Computed properties of Hf2Zr3VN6 (C2)

The starting structure is that of ZrN (Fm-3m), with 1/3 of the Zr replaced by Hf and 1/6 of the Zr replaced by V in one ordered arrangement.

How was it computed?
The geometry is from r2SCAN (our DFT code, 500 eV cutoff) under symmetry constraints. Values from PBEsol (our DFT code) and the machine-learned potential MACE-MPA-0 follow a separate relaxation.

Computing times, on virtual CPUs of a shared Intel Xeon (Granite Rapids) server
Method | k-points | One run
r2SCAN (our DFT code) | 7×7×7 | 2.4 min on 4 CPUs
r2SCAN (VASP) | 7×7×7 | not given
PBEsol (our DFT code) | 7×7×7 | 4.4 min on 1 CPU
r2SCAN+SOC (our DFT code) | 7×7×7 | 17 min on 2 CPUs
MACE-MPA-0 | n/a | under 1 s on 1 CPU
One run is the wall time to compute the 12-atom cell from scratch, at fixed geometry with those k-points, plus any analysis of its bands, orbitals and charges, which differs between methods.

The density of states is a broadened average over interpolated bands, and can be 20% or more from the value at the Fermi level itself. The k-mesh alone can make changes of about 3% in the density of states, so its trend here is hardly resolved.

Where are the atoms?
The crystal is monoclinic, C2 (No. 5), with a = 5.518 Å, b = 9.595 Å, c = 5.490 Å, β = 109.2°. Its sites are N 4c (0.250, 0.255, 0.250), 4c (0.253, 0.077, 0.746), 4c (0.248, 0.417, 0.748); V 2b (0, 0.592, 1/2); Zr 2b (0, 0.247, 1/2), 2a (0, 0.084, 0), 2a (0, 0.743, 0); Hf 2b (0, 0.915, 1/2), 2a (0, 0.420, 0).

What does the calculation predict?
Formation energy (eV/atom): r2SCAN gives −1.769, PBEsol gives −1.750, MACE-MPA-0 gives −1.630
Volume per atom (Å³): r2SCAN gives 11.44, PBEsol gives 11.19, MACE-MPA-0 gives 11.59
Bulk modulus (GPa): MACE-MPA-0 gives 242
Density of states within 0.4 eV of E_F (states/eV per atom): r2SCAN gives 0.36, PBEsol gives 0.38

It has no band gap in r2SCAN, and the states at the Fermi level are mainly Zr d and V d.

What is known of its stability?
At 0 K, MACE-MPA-0 finds no imaginary vibration at the zone centre.